Relaxed structures: YVO4

In YVO4, one Y atom in 6 was replaced by Ce or Ir. All runs used one cell of 36 atoms, in which the atoms and the lattice relaxed.

Ce substituting for Y in YVO4 (I41/amd), 1 in 6, spin-polarized, relaxed in PBEsol (our DFT code):
{"group": "I-4m2", "cell": {"a": 7.136, "c": 18.803}, "sites": [["Ce", "2a", 0, 0, 0], ["O", "8i", 0, 0.1843, 0.4418], ["O", "8i", 0, 0.1848, 0.7735], ["O", "8i", 0, 0.1851, 0.1108], ["O", "8i", 0, 0.3156, 0.6414], ["O", "8i", 0, 0.3157, 0.3082], ["O", "8i", 0, 0.3185, 0.9759], ["V", "2b", 0, 0, 0.5], ["V", "2c", 0, 0.5, 0.25], ["V", "4e", 0, 0, 0.169], ["V", "4f", 0, 0.5, 0.5836], ["Y", "2d", 0, 0.5, 0.75], ["Y", "4e", 0, 0, 0.3342], ["Y", "4f", 0, 0.5, 0.0842]]}

Ce substituting for Y in YVO4 (I41/amd), 1 in 6, spin-polarized, relaxed in r2SCAN (VASP):
{"group": "I-4m2", "cell": {"a": 7.166, "c": 18.979}, "sites": [["Ce", "2a", 0, 0, 0], ["O", "8i", 0, 0.184, 0.4422], ["O", "8i", 0, 0.1845, 0.7737], ["O", "8i", 0, 0.1864, 0.1123], ["O", "8i", 0, 0.3158, 0.3078], ["O", "8i", 0, 0.3159, 0.6412], ["O", "8i", 0, 0.3195, 0.9755], ["V", "2b", 0, 0, 0.5], ["V", "2c", 0, 0.5, 0.25], ["V", "4e", 0, 0, 0.1691], ["V", "4f", 0, 0.5, 0.5838], ["Y", "2d", 0, 0.5, 0.75], ["Y", "4e", 0, 0, 0.3341], ["Y", "4f", 0, 0.5, 0.0844]]}
